Relaxed structures: MoZn3

One point defect at a time was put into MoZn3: Zn vacancy; Mo-on-Zn antisite; C interstitial. The perfect cell has 32 atoms. Its lattice was held, and the atoms relaxed.

MoZn3 (Pm-3m), relaxed in SOGGA11 (VASP):
{"group": "Pm-3m", "cell": {"a": 3.916}, "sites": [["Mo", "1a", 0, 0, 0], ["Zn", "3c", 0, 0.5, 0.5]]}

MoZn3 (Pm-3m), relaxed in r2SCAN+SOC (our DFT code):
{"group": "Pm-3m", "cell": {"a": 3.826}, "sites": [["Mo", "1a", 0, 0, 0], ["Zn", "3c", 0, 0.5, 0.5]]}

A neutral Zn vacancy in MoZn3 (Pm-3m), 32-atom cell, relaxed in r2SCAN (our DFT code):
{"group": "P4/mmm", "cell": {"a": 7.651, "c": 7.651}, "sites": [["Mo", "4j", 0.2531, 0.2531, 0], ["Mo", "4k", 0.2485, 0.2485, 0.5], ["Zn", "1b", 0, 0, 0.5], ["Zn", "1c", 0.5, 0.5, 0], ["Zn", "1d", 0.5, 0.5, 0.5], ["Zn", "2e", 0, 0.5, 0.5], ["Zn", "2f", 0, 0.5, 0], ["Zn", "8s", 0, 0.2434, 0.2412], ["Zn", "8t", 0.2488, 0.5, 0.2508]]}

A neutral Zn vacancy in MoZn3 (Pm-3m), 32-atom cell, relaxed in PBEsol (our DFT code):
{"group": "P4/mmm", "cell": {"a": 7.609, "c": 7.609}, "sites": [["Mo", "4j", 0.2527, 0.2527, 0], ["Mo", "4k", 0.2484, 0.2484, 0.5], ["Zn", "1b", 0, 0, 0.5], ["Zn", "1c", 0.5, 0.5, 0], ["Zn", "1d", 0.5, 0.5, 0.5], ["Zn", "2e", 0, 0.5, 0.5], ["Zn", "2f", 0, 0.5, 0], ["Zn", "8s", 0, 0.2433, 0.2414], ["Zn", "8t", 0.2487, 0.5, 0.2506]]}

A neutral Zn vacancy in MoZn3 (Pm-3m), 32-atom cell, relaxed in SOGGA11 (VASP):
{"group": "P4/mmm", "cell": {"a": 7.832, "c": 7.832}, "sites": [["Mo", "4j", 0.2538, 0.2538, 0], ["Mo", "4k", 0.2484, 0.2484, 0.5], ["Zn", "1b", 0, 0, 0.5], ["Zn", "1c", 0.5, 0.5, 0], ["Zn", "1d", 0.5, 0.5, 0.5], ["Zn", "2e", 0, 0.5, 0.5], ["Zn", "2f", 0, 0.5, 0], ["Zn", "8s", 0, 0.2431, 0.24], ["Zn", "8t", 0.2484, 0.5, 0.2509]]}

A neutral Zn vacancy in MoZn3 (Pm-3m), 32-atom cell, relaxed in r2SCAN+SOC (our DFT code):
{"group": "P4/mmm", "cell": {"a": 7.651, "c": 7.651}, "sites": [["Mo", "4j", 0.2532, 0.2532, 0], ["Mo", "4k", 0.2485, 0.2485, 0.5], ["Zn", "1b", 0, 0, 0.5], ["Zn", "1c", 0.5, 0.5, 0], ["Zn", "1d", 0.5, 0.5, 0.5], ["Zn", "2e", 0, 0.5, 0.5], ["Zn", "2f", 0, 0.5, 0], ["Zn", "8s", 0, 0.2434, 0.2413], ["Zn", "8t", 0.2487, 0.5, 0.2508]]}

A neutral Mo-on-Zn antisite in MoZn3 (Pm-3m), 32-atom cell, relaxed in r2SCAN (our DFT code):
{"group": "P4/mmm", "cell": {"a": 7.651, "c": 7.651}, "sites": [["Mo", "1a", 0, 0, 0], ["Mo", "4j", 0.2472, 0.2472, 0], ["Mo", "4k", 0.2527, 0.2527, 0.5], ["Zn", "1b", 0, 0, 0.5], ["Zn", "1c", 0.5, 0.5, 0], ["Zn", "1d", 0.5, 0.5, 0.5], ["Zn", "2e", 0, 0.5, 0.5], ["Zn", "2f", 0, 0.5, 0], ["Zn", "8s", 0, 0.2486, 0.2546], ["Zn", "8t", 0.2494, 0.5, 0.2493]]}

A neutral Mo-on-Zn antisite in MoZn3 (Pm-3m), 32-atom cell, relaxed in PBEsol (our DFT code):
{"group": "P4/mmm", "cell": {"a": 7.609, "c": 7.609}, "sites": [["Mo", "1a", 0, 0, 0], ["Mo", "4j", 0.2462, 0.2462, 0], ["Mo", "4k", 0.2527, 0.2527, 0.5], ["Zn", "1b", 0, 0, 0.5], ["Zn", "1c", 0.5, 0.5, 0], ["Zn", "1d", 0.5, 0.5, 0.5], ["Zn", "2e", 0, 0.5, 0.5], ["Zn", "2f", 0, 0.5, 0], ["Zn", "8s", 0, 0.249, 0.2546], ["Zn", "8t", 0.2493, 0.5, 0.2486]]}

A neutral Mo-on-Zn antisite in MoZn3 (Pm-3m), 32-atom cell, relaxed in SOGGA11 (VASP):
{"group": "P4/mmm", "cell": {"a": 7.832, "c": 7.832}, "sites": [["Mo", "1a", 0, 0, 0], ["Mo", "4j", 0.2411, 0.2411, 0], ["Mo", "4k", 0.2526, 0.2526, 0.5], ["Zn", "1b", 0, 0, 0.5], ["Zn", "1c", 0.5, 0.5, 0], ["Zn", "1d", 0.5, 0.5, 0.5], ["Zn", "2e", 0, 0.5, 0.5], ["Zn", "2f", 0, 0.5, 0], ["Zn", "8s", 0, 0.248, 0.2554], ["Zn", "8t", 0.2489, 0.5, 0.2482]]}

A neutral Mo-on-Zn antisite in MoZn3 (Pm-3m), 32-atom cell, relaxed in r2SCAN+SOC (our DFT code):
{"group": "P4/mmm", "cell": {"a": 7.651, "c": 7.651}, "sites": [["Mo", "1a", 0, 0, 0], ["Mo", "4j", 0.2473, 0.2473, 0], ["Mo", "4k", 0.2527, 0.2527, 0.5], ["Zn", "1b", 0, 0, 0.5], ["Zn", "1c", 0.5, 0.5, 0], ["Zn", "1d", 0.5, 0.5, 0.5], ["Zn", "2e", 0, 0.5, 0.5], ["Zn", "2f", 0, 0.5, 0], ["Zn", "8s", 0, 0.2486, 0.2545], ["Zn", "8t", 0.2494, 0.5, 0.2493]]}

A neutral C interstitial in MoZn3 (Pm-3m), 32-atom cell, relaxed in r2SCAN (our DFT code):
{"group": "P4/mmm", "cell": {"a": 7.651, "c": 7.651}, "sites": [["C", "1a", 0, 0, 0], ["Mo", "2g", 0, 0, 0.2544], ["Mo", "2h", 0.5, 0.5, 0.2514], ["Mo", "4i", 0, 0.5, 0.2527], ["Zn", "4l", 0, 0.2697, 0], ["Zn", "4m", 0, 0.2529, 0.5], ["Zn", "4n", 0.2535, 0.5, 0], ["Zn", "4o", 0.251, 0.5, 0.5], ["Zn", "8r", 0.252, 0.252, 0.2536]]}

A neutral C interstitial in MoZn3 (Pm-3m), 32-atom cell, relaxed in PBEsol (our DFT code):
{"group": "P4/mmm", "cell": {"a": 7.609, "c": 7.609}, "sites": [["C", "1a", 0, 0, 0], ["Mo", "2g", 0, 0, 0.2551], ["Mo", "2h", 0.5, 0.5, 0.2512], ["Mo", "4i", 0, 0.5, 0.2528], ["Zn", "4l", 0, 0.269, 0], ["Zn", "4m", 0, 0.2527, 0.5], ["Zn", "4n", 0.2533, 0.5, 0], ["Zn", "4o", 0.2511, 0.5, 0.5], ["Zn", "8r", 0.2519, 0.2519, 0.2533]]}

A neutral C interstitial in MoZn3 (Pm-3m), 32-atom cell, relaxed in SOGGA11 (VASP):
{"group": "P4/mmm", "cell": {"a": 7.832, "c": 7.832}, "sites": [["C", "1a", 0, 0, 0], ["Mo", "2g", 0, 0, 0.2494], ["Mo", "2h", 0.5, 0.5, 0.2517], ["Mo", "4i", 0, 0.5, 0.2525], ["Zn", "4l", 0, 0.2704, 0], ["Zn", "4m", 0, 0.2519, 0.5], ["Zn", "4n", 0.2542, 0.5, 0], ["Zn", "4o", 0.2508, 0.5, 0.5], ["Zn", "8r", 0.2518, 0.2518, 0.2532]]}

A neutral C interstitial in MoZn3 (Pm-3m), 32-atom cell, relaxed in r2SCAN+SOC (our DFT code):
{"group": "P4/mmm", "cell": {"a": 7.651, "c": 7.651}, "sites": [["C", "1a", 0, 0, 0], ["Mo", "2g", 0, 0, 0.2545], ["Mo", "2h", 0.5, 0.5, 0.2515], ["Mo", "4i", 0, 0.5, 0.2528], ["Zn", "4l", 0, 0.2697, 0], ["Zn", "4m", 0, 0.2529, 0.5], ["Zn", "4n", 0.2536, 0.5, 0], ["Zn", "4o", 0.251, 0.5, 0.5], ["Zn", "8r", 0.252, 0.252, 0.2536]]}
